Relaxed structures: ZrTi3Si4

One point defect at a time was put into ZrTi3Si4: Ti vacancy (site 2 of 3); Zr vacancy. The perfect cell has 32 atoms. Its lattice was held, and the atoms relaxed.

A neutral Ti vacancy (site 2 of 3) in ZrTi3Si4 (Pm), 32-atom cell, relaxed in PBE (VASP):
31
Lattice="-5.0632 0 6.6452 5.1347 0 6.6998 -5.0989 7.3734 -0.0273" pbc="T T T"
Ti -4.43 5.525 1.177
Zr -1.889 3.693 2.135
Si 0.742 0 3.083
Si -4.386 3.651 3.053
Si -0.688 1.842 3.68
Si -5.787 5.532 3.653
Ti -3.149 1.861 4.5
Ti 1.883 1.876 4.519
Ti -3.216 5.497 4.492
Ti -0.622 0 5.499
Ti -5.707 3.723 5.471
Ti -0.608 3.651 5.498
Si -3.354 0 6.306
Si 1.832 0 6.315
Si -3.26 3.699 6.356
Si 1.839 3.674 6.383
Si 3.38 1.787 6.789
Si -6.885 5.555 6.845
Si -1.719 5.586 6.761
Si -1.786 1.819 6.873
Ti -4.394 1.848 7.85
Ti 0.688 1.818 7.837
Ti -4.411 5.556 7.809
Zr -1.842 0 8.822
Zr 3.241 0 8.833
Zr -1.854 3.68 8.807
Si -4.351 3.722 9.725
Si 0.777 0 9.804
Si -0.648 1.787 10.5
Si -5.747 5.586 10.473
Ti -3.114 5.513 11.172

A neutral Zr vacancy in ZrTi3Si4 (Pm), 32-atom cell, relaxed in PBE (VASP):
31
Lattice="-5.0632 0 6.6452 5.1347 0 6.6998 -5.0989 7.3734 -0.0273" pbc="T T T"
Ti -4.474 5.509 1.142
Zr -1.89 3.656 2.155
Si 0.897 0 3.013
Si -4.377 3.66 3.083
Si -0.658 1.813 3.695
Si -5.757 5.56 3.667
Ti -3.18 1.81 4.507
Ti 1.909 1.84 4.549
Ti -3.19 5.533 4.522
Ti -0.61 0 5.49
Ti -5.703 3.7 5.461
Ti -0.604 3.673 5.488
Si -3.245 3.661 6.335
Si -3.286 0 6.391
Si 1.822 0 6.365
Si 1.854 3.713 6.362
Si 3.32 1.843 6.88
Si -1.779 5.531 6.852
Si -1.797 1.768 6.995
Si -6.896 5.605 6.968
Ti -4.438 1.864 7.815
Ti 0.697 1.861 7.839
Ti -4.402 5.513 7.812
Zr -1.854 3.718 8.827
Zr 3.271 0 8.85
Si 0.746 0 9.704
Si -4.341 3.714 9.755
Si -5.815 5.602 10.236
Si -0.716 1.772 10.264
Ti -3.144 5.563 11.18
Ti -0.562 0 12.168
